Relaxed structures: CeLaRu4

In CeLaRu4, one Ce atom in 4 was replaced by Y, Ba or Gd. All runs used one cell of 24 atoms, in which the atoms and the lattice relaxed.

Y substituting for Ce in CeLaRu4 (F-43m), 1 in 4, relaxed in PBEsol (VASP):
{"group": "P-43m", "cell": {"a": 7.526}, "sites": [["Ce", "3c", 0, 0.5, 0.5], ["La", "4e", 0.2524, 0.2524, 0.7476], ["Ru", "4e", 0.3746, 0.3746, 0.3746], ["Ru", "12i", 0.1239, 0.1239, 0.3723], ["Y", "1a", 0, 0, 0]]}

Y substituting for Ce in CeLaRu4 (F-43m), 1 in 4, relaxed in PBE (CP2K):
{"group": "P-43m", "cell": {"a": 7.66}, "sites": [["Ce", "3c", 0, 0.5, 0.5], ["La", "4e", 0.252, 0.252, 0.748], ["Ru", "4e", 0.3746, 0.3746, 0.3746], ["Ru", "12i", 0.1239, 0.1239, 0.3713], ["Y", "1a", 0, 0, 0]]}

Ba substituting for Ce in CeLaRu4 (F-43m), 1 in 4, relaxed in PBEsol (VASP):
{"group": "P-43m", "cell": {"a": 7.571}, "sites": [["Ba", "1a", 0, 0, 0], ["Ce", "3c", 0, 0.5, 0.5], ["La", "4e", 0.2438, 0.2438, 0.7562], ["Ru", "4e", 0.3756, 0.3756, 0.3756], ["Ru", "12i", 0.1329, 0.1329, 0.39]]}
